Trigonal BaSc2Si2O8 from first principles

BaSc2Si2O8 was built from CaGa2Si2O8 (P-3c1; itself made from CaAl2Si2O8 by substitution) by replacing Ga by Sc, then replacing Ca by Ba.

Method
Structure relaxed by PBE in the program VASP. Also run on that structure: the hybrid HSE06 (VASP). Relaxed separately: the machine-learned potential MACE-MPA-0.

Computing times, on virtual CPUs of a shared server
Method | k-points | One run
PBE (VASP) | 5×5×2 | 3.8 min on 4 CPUs
HSE06 (VASP) | 3×3×1 | 9.9 min on 8 CPUs
MACE-MPA-0 | n/a | under 1 s on 1 CPU
One run is the wall time to compute the 26-atom cell from scratch, at fixed geometry with those k-points, plus any analysis of its bands, orbitals and charges, which differs between methods.

Structure
The crystal is trigonal, P-3c1 (No. 165), with a = 5.557 Å, c = 16.624 Å. Its sites are O 12g (0.0286, 0.6077, 0.1005), 4d (1/3, 2/3, 0.2320); Si 4d (1/3, 2/3, 0.1342); Ba 2b (0, 0, 0); Sc 4d (2/3, 1/3, 0.1517). Ba has 6 O at 2.81 Å; Sc has 4 O at 1.93 to 2.01 Å; Si has 4 O at 1.63 to 1.65 Å.

Properties
Property | Method and value
Band gap (eV) | PBE gives 4.55, HSE06 gives 6.08
Formation energy (eV/atom) | PBE gives −3.133, MACE-MPA-0 gives −3.294
Volume per atom (Å³) | PBE gives 17.10, MACE-MPA-0 gives 17.13
Bulk modulus (GPa) | MACE-MPA-0 gives 66
Harmonic-mean electron mass (m_e) | PBE gives 0.551

In PBE the gap is indirect; the valence edge is mainly O p.

Stability
At 0 K, MACE-MPA-0 finds no imaginary vibration at the zone centre.